Relaxed structures: Fe2NiB

A uniaxial stress strained Fe2NiB along [001]. Positive strain is tensile. The atoms and the rest of the lattice relaxed, so that the only stress is the imposed one.

Fe2NiB (I-4), -0.5% uniaxial strain along [001], spin-polarized, relaxed in r2SCAN:
{"group": "I-4", "cell": {"a": 8.552, "c": 4.212}, "sites": [["B", "8g", 0.0521, 0.2065, 0.2635], ["Fe", "8g", 0.0391, 0.1345, 0.7661], ["Fe", "8g", 0.0796, 0.6155, 0.0032], ["Ni", "8g", 0.169, 0.7199, 0.5034]]}

Fe2NiB (I-4), -0.5% uniaxial strain along [001], spin-polarized, relaxed in PBEsol:
{"group": "I-4", "cell": {"a": 8.412, "c": 4.122}, "sites": [["B", "8g", 0.0345, 0.2078, 0.2607], ["Fe", "8g", 0.0236, 0.1393, 0.7589], ["Fe", "8g", 0.0837, 0.6048, 0.9948], ["Ni", "8g", 0.18, 0.7156, 0.4872]]}

Fe2NiB (I-4), +0.5% uniaxial strain along [001], spin-polarized, relaxed in r2SCAN:
{"group": "I-4", "cell": {"a": 8.531, "c": 4.255}, "sites": [["B", "8g", 0.0525, 0.2065, 0.264], ["Fe", "8g", 0.0394, 0.1347, 0.7673], ["Fe", "8g", 0.0797, 0.6158, 0.0032], ["Ni", "8g", 0.1684, 0.7198, 0.5032]]}

Fe2NiB (I-4), +0.5% uniaxial strain along [001], spin-polarized, relaxed in PBEsol:
{"group": "I-4", "cell": {"a": 8.39, "c": 4.164}, "sites": [["B", "8g", 0.0346, 0.2077, 0.2612], ["Fe", "8g", 0.0236, 0.1396, 0.7593], ["Fe", "8g", 0.0838, 0.605, 0.9947], ["Ni", "8g", 0.18, 0.7154, 0.4867]]}

Fe2NiB (I-4), +1% uniaxial strain along [001], spin-polarized, relaxed in r2SCAN:
{"group": "I-4", "cell": {"a": 8.52, "c": 4.276}, "sites": [["B", "8g", 0.0528, 0.2065, 0.2643], ["Fe", "8g", 0.0395, 0.1348, 0.768], ["Fe", "8g", 0.0798, 0.616, 0.0033], ["Ni", "8g", 0.168, 0.7198, 0.5032]]}

Fe2NiB (I-4), +1% uniaxial strain along [001], spin-polarized, relaxed in PBEsol:
{"group": "I-4", "cell": {"a": 8.38, "c": 4.184}, "sites": [["B", "8g", 0.0346, 0.2076, 0.2614], ["Fe", "8g", 0.0237, 0.1397, 0.7594], ["Fe", "8g", 0.0839, 0.6052, 0.9946], ["Ni", "8g", 0.1799, 0.7152, 0.4864]]}

Fe2NiB (I-4), +1% uniaxial strain along [001], other dimensions held, spin-polarized, relaxed in r2SCAN:
{"group": "I-4", "cell": {"a": 8.541, "c": 4.276}, "sites": [["B", "8g", 0.0529, 0.2065, 0.2642], ["Fe", "8g", 0.0397, 0.1346, 0.7678], ["Fe", "8g", 0.0798, 0.616, 0.0034], ["Ni", "8g", 0.168, 0.7198, 0.5033]]}

Fe2NiB (I-4), +1% uniaxial strain along [001], other dimensions held, spin-polarized, relaxed in PBEsol:
{"group": "I-4", "cell": {"a": 8.401, "c": 4.184}, "sites": [["B", "8g", 0.0355, 0.2076, 0.2615], ["Fe", "8g", 0.0243, 0.1395, 0.7596], ["Fe", "8g", 0.0837, 0.6055, 0.9951], ["Ni", "8g", 0.1793, 0.7154, 0.4871]]}
